Computed properties of Zr3TiTa6Si8 (P1)

This crystal was modelled from Hf2Ta3Si4 (P21/c) by replacing Hf by Ti, then replacing 75% of the Ti by Zr in an ordered pattern.

The geometry is from r2SCAN (500 eV cutoff). Values from the hybrid HSE06 and the machine-learned potential MACE-MPA-0 follow a separate relaxation.

Computing times, on virtual CPUs of a shared AMD EPYC server
Method | k-points | One run
r2SCAN | 5×5×5 | 3.6 min on 2 CPUs
r2SCAN+SOC | 5×5×5 | 7 min on 6 CPUs
HSE06 | 5×5×5 | 3.8 min on 16 CPUs
HSE12s | 5×5×5 | 4.7 min on 16 CPUs
MACE-MPA-0 | n/a | under 1 s on 1 CPU
One run is the wall time to compute the 18-atom cell from scratch, at fixed geometry with those k-points, plus any analysis of its bands, orbitals and charges, which differs between methods.

HSE06 tends to make a metal's bands too wide and its moments too large, so a GGA is often nearer to measurement. The density of states is a broadened average over interpolated bands, and can be 20% or more from the value at the Fermi level itself.

The crystal is triclinic (P1). Its primitive cell in POSCAR format:
Zr3TiTa6Si8
1.0
6.8256 0.0013 0.0092
0.0013 6.8235 0.0063
-2.2039 0.0053 6.2896
Si Zr Ti Ta
8 3 1 6
Direct
0.0143 0.6282 0.1321
0.9889 0.3744 0.8704
0.9929 0.1245 0.3713
0.0144 0.8735 0.6274
0.4215 0.029 0.1496
0.5738 0.9645 0.855
0.5734 0.5382 0.3564
0.422 0.4701 0.6399
0.3122 0.6702 0.9386
0.6875 0.3292 0.062
0.6862 0.169 0.56
0.3084 0.8271 0.44
0.0006 0.5006 0.4996
0.0005 0.9994 0.0001
0.2496 0.1774 0.754
0.7527 0.8233 0.2457
0.7519 0.6788 0.7448
0.249 0.3226 0.253

Formation energy (eV/atom): r2SCAN gives −0.821, HSE06 gives −0.880, MACE-MPA-0 gives −0.768
Volume per atom (Å³): r2SCAN gives 16.28, HSE06 gives 16.19, MACE-MPA-0 gives 16.59
Bulk modulus (GPa): MACE-MPA-0 gives 192
Density of states within 0.4 eV of E_F (states/eV per atom): r2SCAN gives 0.35, HSE06 gives 0.29

It has no band gap in r2SCAN, and the states at the Fermi level are mainly Ta d and Zr d. It has none in HSE06 or HSE12s either.

At 0 K, MACE-MPA-0 finds no imaginary vibration at the zone centre.